Relaxed structures: Bi2TeSe

In Bi2TeSe, every Bi atom was replaced by Sc, Mo or Sb. Each began in the structure of Bi2TeSe, and the atoms and the lattice relaxed within its symmetry.

Bi2TeSe (P3m1), relaxed in rev-vdW-DF2 (VASP):
{"group": "P3m1", "cell": {"a": 4.353, "c": 23.642}, "sites": [["Bi", "1a", 0, 0, 0.114], ["Bi", "1a", 0, 0, 0.8674], ["Bi", "1b", "1/3", "2/3", 0.2893], ["Bi", "1b", "1/3", "2/3", 0.548], ["Bi", "1c", "2/3", "1/3", 0.475], ["Bi", "1c", "2/3", "1/3", 0.7121], ["Se", "1a", 0, 0, 0.6479], ["Se", "1b", "1/3", "2/3", 0.0514], ["Se", "1b", "1/3", "2/3", 0.7878], ["Te", "1a", 0, 0, 0.3646], ["Te", "1c", "2/3", "1/3", 0.2011], ["Te", "1c", "2/3", "1/3", 0.9414]]}

Sc2TeSe (P3m1), relaxed in rev-vdW-DF2 (VASP):
{"group": "P3m1", "cell": {"a": 3.904, "c": 22.37}, "sites": [["Sc", "1a", 0, 0, 0.1252], ["Sc", "1a", 0, 0, 0.8507], ["Sc", "1b", "1/3", "2/3", 0.2977], ["Sc", "1b", "1/3", "2/3", 0.5677], ["Sc", "1c", "2/3", "1/3", 0.4594], ["Sc", "1c", "2/3", "1/3", 0.7034], ["Se", "1a", 0, 0, 0.6359], ["Se", "1b", "1/3", "2/3", 0.0665], ["Se", "1b", "1/3", "2/3", 0.7754], ["Te", "1a", 0, 0, 0.3774], ["Te", "1c", "2/3", "1/3", 0.2145], ["Te", "1c", "2/3", "1/3", 0.9262]]}

Mo2TeSe (P3m1), unstable to distortion according to a learned potential, relaxed in rev-vdW-DF2 (VASP):
{"group": "P3m1", "cell": {"a": 3.256, "c": 25.54}, "sites": [["Mo", "1a", 0, 0, 0.1309], ["Mo", "1a", 0, 0, 0.8538], ["Mo", "1b", "1/3", "2/3", 0.2993], ["Mo", "1b", "1/3", "2/3", 0.5381], ["Mo", "1c", "2/3", "1/3", 0.4755], ["Mo", "1c", "2/3", "1/3", 0.7012], ["Se", "1a", 0, 0, 0.6343], ["Se", "1b", "1/3", "2/3", 0.0661], ["Se", "1b", "1/3", "2/3", 0.7779], ["Te", "1a", 0, 0, 0.3763], ["Te", "1c", "2/3", "1/3", 0.2172], ["Te", "1c", "2/3", "1/3", 0.9293]]}

Sb2TeSe (P3m1), relaxed in rev-vdW-DF2 (VASP):
{"group": "P3m1", "cell": {"a": 4.228, "c": 23.24}, "sites": [["Sb", "1a", 0, 0, 0.1161], ["Sb", "1a", 0, 0, 0.8652], ["Sb", "1b", "1/3", "2/3", 0.2904], ["Sb", "1b", "1/3", "2/3", 0.5461], ["Sb", "1c", "2/3", "1/3", 0.4771], ["Sb", "1c", "2/3", "1/3", 0.711], ["Se", "1a", 0, 0, 0.6461], ["Se", "1b", "1/3", "2/3", 0.0525], ["Se", "1b", "1/3", "2/3", 0.7864], ["Te", "1a", 0, 0, 0.3664], ["Te", "1c", "2/3", "1/3", 0.2023], ["Te", "1c", "2/3", "1/3", 0.9403]]}
